Relaxed structures: SnGe3S2Se2

Sheets with different numbers of (001) layers were taken from layered SnGe3S2Se2, stacked as in the bulk. Indices refer to the conventional cell of the ordered crystal (Pm). Each sheet stands free in vacuum, and its atoms and in-plane lattice relaxed.

A sheet of SnGe3S2Se2 (Pm), 1 layer, relaxed in rVV10:
8
Lattice="4.3625 0 0 0 7.9394 0 0 0 15.879" pbc="T T F"
Sn 3.869 0 6.583
Ge 3.749 3.97 6.784
S 2.084 2.061 6.884
S 2.084 5.878 6.884
Se 4.322 0 9.297
Ge 1.726 1.996 9.289
Se 4.285 3.97 9.319
Ge 1.726 5.943 9.289

A sheet of SnGe3S2Se2 (Pm), 2 layers, relaxed in rVV10:
16
Lattice="4.4605 0 0 0 7.858 0 0 0 21.6552" pbc="T T F"
Sn 4 0 6.55
Ge 3.856 3.929 6.721
S 2.226 2.034 6.937
S 2.226 5.824 6.937
Se 0.019 3.929 9.242
Se 0.043 0 9.257
Ge 1.796 1.968 9.358
Ge 1.796 5.89 9.358
Sn 2.708 3.929 12.272
Ge 2.787 0 12.502
Se 0.148 1.892 12.574
Se 0.148 5.966 12.574
S 2.332 0 14.905
S 2.281 3.929 14.902
Ge 0.695 1.963 15.103
Ge 0.695 5.895 15.103
